Relaxed structures: TiV3O8

In TiV3O8, every V atom was replaced by Nb, Ta or W. Each began in the structure of TiV3O8, and the atoms and the lattice relaxed within its symmetry.

TiV3O8 (P2/m), spin-polarized, relaxed in rVV10 (our DFT code):
{"group": "P2/m", "cell": {"a": 4.605, "b": 2.893, "c": 9.232, "beta": 90.33}, "sites": [["O", "2m", 0.2959, 0, 0.8502], ["O", "2m", 0.3094, 0, 0.3454], ["O", "2n", 0.198, 0.5, 0.6007], ["O", "2n", 0.2049, 0.5, 0.0988], ["Ti", "1c", 0, 0, 0.5], ["V", "1a", 0, 0, 0], ["V", "2n", 0.4972, 0.5, 0.2455]]}

TiNb3O8 (P2/m), unstable to distortion according to a learned potential, relaxed in rVV10 (our DFT code):
{"group": "P2/m", "cell": {"a": 4.873, "b": 2.985, "c": 9.746, "beta": 90.62}, "sites": [["Nb", "1a", 0, 0, 0], ["Nb", "2n", 0.4944, 0.5, 0.7421], ["O", "2m", 0.2865, 0, 0.8503], ["O", "2m", 0.2967, 0, 0.3583], ["O", "2n", 0.1897, 0.5, 0.5977], ["O", "2n", 0.2168, 0.5, 0.1053], ["Ti", "1c", 0, 0, 0.5]]}

TiTa3O8 (P2/m), spin-polarized, relaxed in rVV10 (our DFT code):
{"group": "P2/m", "cell": {"a": 4.876, "b": 2.987, "c": 9.764, "beta": 90.5}, "sites": [["O", "2m", 0.2905, 0, 0.8527], ["O", "2m", 0.2933, 0, 0.3545], ["O", "2n", 0.1992, 0.5, 0.6008], ["O", "2n", 0.2129, 0.5, 0.1041], ["Ta", "1a", 0, 0, 0], ["Ta", "2n", 0.4918, 0.5, 0.7407], ["Ti", "1c", 0, 0, 0.5]]}

TiW3O8 (P2/m), relaxed in rVV10 (our DFT code):
{"group": "P2/m", "cell": {"a": 4.923, "b": 2.807, "c": 9.833, "beta": 91.03}, "sites": [["O", "2m", 0.2758, 0, 0.855], ["O", "2m", 0.2957, 0, 0.3608], ["O", "2n", 0.196, 0.5, 0.6046], ["O", "2n", 0.2267, 0.5, 0.1093], ["Ti", "1c", 0, 0, 0.5], ["W", "1a", 0, 0, 0], ["W", "2n", 0.4935, 0.5, 0.7436]]}

TiNb3O8 (P2/m), held on the lattice of TiV3O8, relaxed in PBEsol (VASP):
{"group": "P2/m", "cell": {"a": 4.553, "b": 2.843, "c": 9.127, "beta": 90.33}, "sites": [["Nb", "1a", 0, 0, 0], ["Nb", "2n", 0.4928, 0.5, 0.7412], ["O", "2m", 0.34, 0, 0.3847], ["O", "2m", 0.3425, 0, 0.877], ["O", "2n", 0.1414, 0.5, 0.6213], ["O", "2n", 0.1649, 0.5, 0.1324], ["Ti", "1c", 0, 0, 0.5]]}

TiNb3O8 (P2/m), held on the lattice of TiV3O8, relaxed in rVV10 (our DFT code):
{"group": "P2/m", "cell": {"a": 4.605, "b": 2.893, "c": 9.234, "beta": 90.33}, "sites": [["Nb", "1a", 0, 0, 0], ["Nb", "2n", 0.4932, 0.5, 0.7408], ["O", "2m", 0.3386, 0, 0.3842], ["O", "2m", 0.3409, 0, 0.876], ["O", "2n", 0.1429, 0.5, 0.6204], ["O", "2n", 0.1659, 0.5, 0.1317], ["Ti", "1c", 0, 0, 0.5]]}
